Relaxed structures: SnSiGe2

In SnSiGe2, every Sn atom was replaced by Zr or Pb. Each began in the structure of SnSiGe2, and the atoms and the lattice relaxed within its symmetry.

PbSiGe2 (R3m), relaxed in PBE (VASP):
{"group": "R3m", "cell": {"a": 4.225, "c": 21.153}, "sites": [["Ge", "3a", 0, 0, 0.1145], ["Ge", "3a", 0, 0, 0.6333], ["Pb", "3a", 0, 0, 0.5015], ["Si", "3a", 0, 0, 0.0006]]}

PbSiGe2 (R3m), held on the lattice of SnSiGe2, relaxed in PBE (VASP):
{"group": "R3m", "cell": {"a": 4.172, "c": 20.529}, "sites": [["Ge", "3a", 0, 0, 0.1151], ["Ge", "3a", 0, 0, 0.6337], ["Pb", "3a", 0, 0, 0.5015], ["Si", "3a", 0, 0, 0.9998]]}
